Computed properties of HfFeB4 (Cmmm)

The starting structure is a calculated one, made by putting other elements into a structure from the Materials Project or the Crystallography Open Database and relaxing it with the learned potential PET-OMat.

Method
Structure relaxed by r2SCAN in our DFT code. Also run on that structure: the hybrid HSE06 (our DFT code). Relaxed separately: PBEsol (our DFT code).

Computing times, on virtual CPUs of a shared AMD EPYC server
Method | k-points | One run
r2SCAN (our DFT code) | 5×5×9 | 44 s on 1 CPU
r2SCAN (VASP) | 5×5×9 | not given
PBEsol (our DFT code) | 5×5×9 | 23 s on 1 CPU
r2SCAN (our DFT code, second run) | 5×5×9 | 54 s on 1 CPU
HSE06 (our DFT code) | 5×5×9 | 46 s on 4 CPUs
One run is the wall time to compute the 12-atom cell from scratch, at fixed geometry with those k-points, plus any analysis of its bands, orbitals and charges, which differs between methods.

The properties listed below are for a state with no moment on Fe. HSE06 tends to make a metal's bands too wide and its moments too large, so a GGA is often nearer to measurement. The density of states is a broadened average over interpolated bands, and can be 20% or more from the value at the Fermi level itself.

Structure
The crystal is orthorhombic (Cmmm). Its primitive cell in extended XYZ format, in Å:
12
Lattice="3.5344 -4.5106 0 3.5344 4.5106 0 0 0 3.2191" pbc="T T T"
B 0.862 0 1.61
B 6.206 0 1.61
B 3.534 -0.834 1.61
B 3.534 0.834 1.61
B 5.114 -1.427 1.61
B 1.955 1.427 1.61
B 5.114 1.427 1.61
B 1.955 -1.427 1.61
Fe 2.247 0 0
Fe 4.822 0 0
Hf 3.534 -2.703 0
Hf 3.534 2.703 0

Stability
At 0 K, PBEsol finds no imaginary vibration at the zone centre.

Properties
Formation energy (eV/atom): r2SCAN gives −0.606, PBEsol gives −0.718
Volume per atom (Å³): r2SCAN gives 8.55, PBEsol gives 8.45
Bulk modulus (GPa): PBEsol gives 280
Density of states within 0.4 eV of E_F (states/eV per atom): r2SCAN gives 0.30, HSE06 gives 0.22, PBEsol gives 0.34
Shear modulus (GPa): PBEsol gives 212
Debye temperature from elasticity (K): PBEsol gives 779

It has no band gap in r2SCAN, and the states at the Fermi level are mainly Fe d. It has none in HSE06 either.